Relaxed structures: PtTa2S4Se2

Sheets with different numbers of layers were taken from layered PtTa2S4Se2, stacked as in the bulk. Each sheet stands free in vacuum, and its atoms and in-plane lattice relaxed.

A sheet of PtTa2S4Se2 (C2/m), 1 layer, relaxed in r2SCAN+D3(BJ):
9
Lattice="3.3145 0 0 -1.6573 9.2168 0 0 0 16.5598" pbc="T T F"
S 1.657 7.69 6.522
Se 0 1.981 6.829
S 1.657 4.78 7.019
Ta 0 6.427 7.867
Pt 0 0 8.28
Ta 1.657 2.79 8.693
S 0 4.437 9.54
Se 1.657 7.236 9.73
S 0 1.527 10.037

A sheet of PtTa2S4Se2 (C2/m), 1 layer, relaxed in rVV10:
9
Lattice="3.3439 0 0 -1.672 9.3483 0 0 0 16.5598" pbc="T T F"
S 1.672 7.795 6.49
Se 0 2.016 6.797
S 1.672 4.847 6.995
Ta 0 6.518 7.858
Pt 0 0 8.28
Ta 1.672 2.83 8.702
S 0 4.502 9.565
Se 1.672 7.332 9.763
S 0 1.553 10.07

A sheet of PtTa2S4Se2 (C2/m), 2 layers, relaxed in r2SCAN+D3(BJ):
18
Lattice="3.3097 0 0 -1.6548 9.2241 0 0 0 22.5815" pbc="T T F"
S 1.655 7.707 6.542
Se 0 1.985 6.847
S 1.655 4.789 7.03
Ta 0 6.436 7.88
Pt 0 0.006 8.303
Ta 1.655 2.804 8.706
S 0 4.452 9.559
Se 1.655 7.243 9.743
S 0 1.541 10.049
S 0 8.951 12.532
Se 1.655 3.249 12.839
S 0 6.04 13.022
Ta 1.655 7.688 13.875
Pt 1.655 1.262 14.278
Ta 0 4.056 14.702
S 1.655 5.703 15.551
Se 0 8.507 15.734
S 1.655 2.785 16.04

A sheet of PtTa2S4Se2 (C2/m), 2 layers, relaxed in rVV10:
18
Lattice="3.3427 0 0 -1.6713 9.3625 0 0 0 22.5815" pbc="T T F"
S 1.671 7.815 6.482
Se 0 2.02 6.785
S 1.671 4.859 6.978
Ta 0 6.53 7.843
Pt 0 0.003 8.274
Ta 1.671 2.844 8.685
S 0 4.517 9.556
Se 1.671 7.342 9.747
S 0 1.567 10.053
S 0 9.083 12.529
Se 1.671 3.307 12.834
S 0 6.132 13.025
Ta 1.671 7.806 13.896
Pt 1.671 1.284 14.307
Ta 0 4.119 14.739
S 1.671 5.791 15.603
Se 0 8.63 15.796
S 1.671 2.835 16.099
